Relaxed structures: GaAs

In strained GaAs, one Ga atom in 16 was replaced by Zn or Cd. All runs used one cell of 32 atoms, in which the atoms and the lattice normal to the strained plane relaxed.

Zn substituting for Ga in GaAs (I-4m2), under -3% of biaxial strain in the (001) plane, 1 in 16, relaxed in PBEsol (GPAW):
{"group": "I-42m", "cell": {"a": 10.982, "c": 11.728}, "sites": [["As", "8i", 0.1224, 0.1224, 0.8759], ["As", "8i", 0.125, 0.125, 0.3746], ["As", "16j", 0.1246, 0.374, 0.1246], ["Ga", "2b", 0, 0, 0.5], ["Ga", "4c", 0, 0.5, 0], ["Ga", "8i", 0.2486, 0.2486, 0.9979], ["Ga", "16j", 0.0022, 0.2494, 0.7503], ["Zn", "2a", 0, 0, 0]]}

Cd substituting for Ga in GaAs (I-4m2), under -3% of biaxial strain in the (001) plane, 1 in 16, relaxed in PBEsol (GPAW) (doubtful):
{"group": "I-42m", "cell": {"a": 10.982, "c": 11.839}, "sites": [["As", "8i", 0.1244, 0.1244, 0.3749], ["As", "8i", 0.129, 0.129, 0.8683], ["As", "16j", 0.1231, 0.3734, 0.1235], ["Cd", "2a", 0, 0, 0], ["Ga", "2b", 0, 0, 0.5], ["Ga", "4c", 0, 0.5, 0], ["Ga", "8i", 0.2498, 0.2498, 0.9983], ["Ga", "16j", 0.0018, 0.2517, 0.7476]]}
